Relaxed structures: NiCu2Al

Films of NiCu2Al with (11-20) faces were cut to different thicknesses. Each has the bulk's composition, and bare surfaces. The in-plane lattice was held at the bulk's, and all atoms relaxed.

The (11-20) surface of NiCu2Al (P3m1), 4.0 Å film, relaxed in PBE (VASP):
12
Lattice="8.0926 0 0 0 4.6107 0 0 0 15.6609" pbc="T T F"
Al 3.866 2.214 6.284
Cu 6.044 0.898 6.597
Cu 0.074 2.318 6.618
Ni 2.114 3.794 6.627
Cu 0.037 0.027 7.83
Ni 2.1 1.487 7.83
Cu 6.059 3.138 7.83
Al 4.026 4.565 7.83
Cu 0.074 2.318 9.043
Ni 2.114 3.794 9.034
Cu 6.044 0.898 9.064
Al 3.866 2.214 9.377

The (11-20) surface of NiCu2Al (P3m1), 5.3 Å film, relaxed in PBE (VASP):
16
Lattice="8.0926 0 0 0 4.6107 0 0 0 16.9913" pbc="T T F"
Al 3.926 2.263 6.363
Cu 6.052 0.898 6.698
Cu 0.052 2.3 6.702
Ni 2.079 3.724 6.733
Cu 6.038 3.147 7.722
Al 4.005 4.594 7.744
Cu 0.028 0.019 7.809
Ni 2.098 1.498 7.812
Cu 0.028 2.324 9.183
Al 4.005 2.289 9.248
Ni 2.098 3.803 9.179
Cu 6.038 0.842 9.269
Ni 2.079 1.419 10.258
Cu 6.052 3.203 10.293
Cu 0.052 4.605 10.289
Al 3.926 4.568 10.628

The (11-20) surface of NiCu2Al (P3m1), 6.7 Å film, relaxed in PBE (VASP):
20
Lattice="8.0926 0 0 0 4.6107 0 0 0 18.3218" pbc="T T F"
Al 3.92 2.254 6.27
Cu 6.055 0.906 6.649
Cu 0.04 2.298 6.704
Ni 2.059 3.686 6.748
Al 4.013 4.593 7.681
Ni 2.096 1.479 7.814
Cu 6.045 3.14 7.79
Cu 0.027 0.023 7.852
Cu 6.046 0.807 9.161
Cu 0.057 2.341 9.161
Al 3.964 2.301 9.161
Ni 2.117 3.897 9.161
Cu 0.027 0.023 10.47
Ni 2.096 1.479 10.508
Cu 6.045 3.14 10.531
Al 4.013 4.593 10.64
Cu 0.04 2.298 11.617
Ni 2.059 3.686 11.574
Cu 6.055 0.906 11.672
Al 3.92 2.254 12.052

The (11-20) surface of NiCu2Al (P3m1), 8.0 Å film, relaxed in PBE (VASP):
24
Lattice="8.0926 0 0 0 4.6107 0 0 0 19.6522" pbc="T T F"
Al 3.901 2.261 6.303
Cu 6.056 0.917 6.688
Cu 0.051 2.288 6.732
Ni 2.06 3.689 6.794
Al 4.01 4.598 7.69
Cu 6.042 3.154 7.765
Cu 0.022 0.015 7.889
Ni 2.097 1.463 7.855
Al 3.989 2.309 9.127
Cu 6.059 0.802 9.225
Cu 0.042 2.332 9.192
Ni 2.088 3.836 9.217
Ni 2.088 1.531 10.435
Cu 6.059 3.108 10.427
Cu 0.042 0.026 10.46
Al 3.989 0.003 10.525
Cu 0.022 2.32 11.763
Ni 2.097 3.768 11.797
Cu 6.042 0.848 11.888
Al 4.01 2.292 11.962
Ni 2.06 1.384 12.859
Cu 0.051 4.593 12.92
Cu 6.056 3.223 12.964
Al 3.901 4.567 13.349
